Relaxed structures: GeBi4Te7

Biaxial strain was applied to GeBi4Te7 in the (0001) plane. Positive strain is tensile. Indices refer to the conventional cell of the ordered crystal (P-3m1). The atoms and the rest of the lattice relaxed, so that the only stress is the imposed one.

GeBi4Te7 (P-3m1), -1% biaxial strain in the (0001) plane, relaxed in rev-vdW-DF2 (Quantum ESPRESSO):
{"group": "P-3m1", "cell": {"a": 4.344, "c": 24.206}, "sites": [["Bi", "2d", "1/3", "2/3", 0.5856], ["Bi", "2d", "1/3", "2/3", 0.845], ["Ge", "1a", 0, 0, 0], ["Te", "1b", 0, 0, 0.5], ["Te", "2c", 0, 0, 0.2282], ["Te", "2d", "1/3", "2/3", 0.0686], ["Te", "2d", "1/3", "2/3", 0.3411]]}

GeBi4Te7 (P-3m1), -0.5% biaxial strain in the (0001) plane, relaxed in rev-vdW-DF2 (Quantum ESPRESSO):
{"group": "P-3m1", "cell": {"a": 4.366, "c": 24.083}, "sites": [["Bi", "2d", "1/3", "2/3", 0.5855], ["Bi", "2d", "1/3", "2/3", 0.8449], ["Ge", "1a", 0, 0, 0], ["Te", "1b", 0, 0, 0.5], ["Te", "2c", 0, 0, 0.2282], ["Te", "2d", "1/3", "2/3", 0.0686], ["Te", "2d", "1/3", "2/3", 0.3412]]}

GeBi4Te7 (P-3m1), +0.5% biaxial strain in the (0001) plane, relaxed in rev-vdW-DF2 (Quantum ESPRESSO):
{"group": "P-3m1", "cell": {"a": 4.41, "c": 23.811}, "sites": [["Bi", "2d", "1/3", "2/3", 0.5858], ["Bi", "2d", "1/3", "2/3", 0.8446], ["Ge", "1a", 0, 0, 0], ["Te", "1b", 0, 0, 0.5], ["Te", "2c", 0, 0, 0.2286], ["Te", "2d", "1/3", "2/3", 0.0688], ["Te", "2d", "1/3", "2/3", 0.341]]}

GeBi4Te7 (P-3m1), +1% biaxial strain in the (0001) plane, relaxed in rev-vdW-DF2 (Quantum ESPRESSO):
{"group": "P-3m1", "cell": {"a": 4.432, "c": 23.676}, "sites": [["Bi", "2d", "1/3", "2/3", 0.5858], ["Bi", "2d", "1/3", "2/3", 0.8443], ["Ge", "1a", 0, 0, 0], ["Te", "1b", 0, 0, 0.5], ["Te", "2c", 0, 0, 0.2288], ["Te", "2d", "1/3", "2/3", 0.069], ["Te", "2d", "1/3", "2/3", 0.3409]]}

GeBi4Te7 (P-3m1), +1% biaxial strain in the (0001) plane, other dimensions held, relaxed in rev-vdW-DF2 (Quantum ESPRESSO):
{"group": "P-3m1", "cell": {"a": 4.432, "c": 23.93}, "sites": [["Bi", "2d", "1/3", "2/3", 0.5853], ["Bi", "2d", "1/3", "2/3", 0.845], ["Ge", "1a", 0, 0, 0], ["Te", "1b", 0, 0, 0.5], ["Te", "2c", 0, 0, 0.2275], ["Te", "2d", "1/3", "2/3", 0.0687], ["Te", "2d", "1/3", "2/3", 0.342]]}
